Relaxed structures from a DFT study of Si on O's site in Ga2O3 (R-3c)

They can include metastable forms and reference structures, such as a clean host or a free molecule. Learned potentials proposed many of the starting structures, and made any amorphous part.

A periodic cell (Ga32O47Si, charge +3, atomic moments summing to 0.8 μB), relaxed in r2SCAN:
80
Lattice="-4.9855 -8.6352 0 -9.971 0 0 -4.9855 -2.8784 -8.9624" pbc="T T T"
Ga -14.971 -8.68 -8.663
Ga -10.015 -8.604 -8.677
Ga -7.45 -4.301 -8.646
O -9.008 -10.065 -7.898
O -11.722 -8.792 -7.853
O -14.235 -7.055 -7.886
O -9.203 -7.048 -7.86
O -9.207 -4.48 -7.88
O -13.977 -10.097 -7.848
O -16.703 -8.866 -7.814
O -6.434 -5.739 -7.832
O -6.723 -2.743 -7.822
O -11.692 -5.626 -7.741
O -13.882 -4.322 -7.55
O -11.755 -3.091 -7.631
Ga -12.52 -7.301 -7.046
Ga -7.426 -7.248 -7.023
Ga -9.899 -2.905 -7.016
Ga -5.018 -2.792 -7.016
Si -12.333 -4.46 -6.576
Ga -12.479 -10.088 -6.428
Ga -9.817 -5.874 -6.417
Ga -14.995 -5.779 -6.41
Ga -17.534 -10.096 -6.274
O -13.174 -5.906 -5.737
O -10.73 -4.364 -5.742
O -15.699 -10.27 -5.59
O -10.71 -10.206 -5.584
O -13.22 -8.519 -5.609
O -8.245 -8.434 -5.589
O -15.924 -7.217 -5.611
O -10.954 -7.2 -5.648
O -8.133 -5.885 -5.61
O -5.659 -4.14 -5.576
O -8.468 -2.902 -5.599
Ga -14.956 -8.639 -4.793
Ga -9.974 -8.594 -4.783
Ga -7.466 -4.317 -4.778
Ga -12.645 -3.95 -4.432
Ga -7.48 -7.172 -4.164
Ga -12.453 -7.109 -4.213
Ga -9.944 -2.839 -4.165
Ga -5.134 -2.805 -4.103
O -11.472 -8.575 -3.401
O -6.495 -8.608 -3.353
O -14.194 -7.261 -3.405
O -9.239 -7.292 -3.356
O -6.735 -5.58 -3.355
O -9.037 -4.314 -3.391
O -6.824 -2.982 -3.364
O -9.241 -1.251 -3.376
O -4.217 -1.296 -3.392
O -11.786 -5.533 -3.342
O -4.12 -4.181 -3.228
O -11.632 -2.916 -3.232
Ga -7.503 -1.353 -2.712
Ga -10.018 -5.734 -2.559
Ga -5.02 -5.753 -2.532
Ga -2.5 -1.362 -2.487
Ga -14.983 -8.595 -1.961
Ga -9.974 -8.588 -1.959
Ga -7.522 -4.317 -1.94
Ga -12.482 -4.313 -1.831
O -13.212 -8.685 -1.182
O -8.334 -2.735 -1.175
O -5.954 -1.456 -1.205
O -8.242 -8.754 -1.122
O -10.784 -7.104 -1.072
O -5.767 -7.03 -1.145
O -8.502 -5.755 -1.129
O -13.515 -5.707 -1.116
O -10.768 -4.514 -1.099
O -3.195 -2.711 -1.099
O -5.814 -4.374 -1.044
O -10.889 -1.392 -1.025
Ga -10.033 -2.967 -0.355
Ga -7.497 -7.18 -0.321
Ga -12.537 -7.106 -0.308
Ga -4.924 -2.838 -0.339
Ga -7.509 -1.421 -0.082
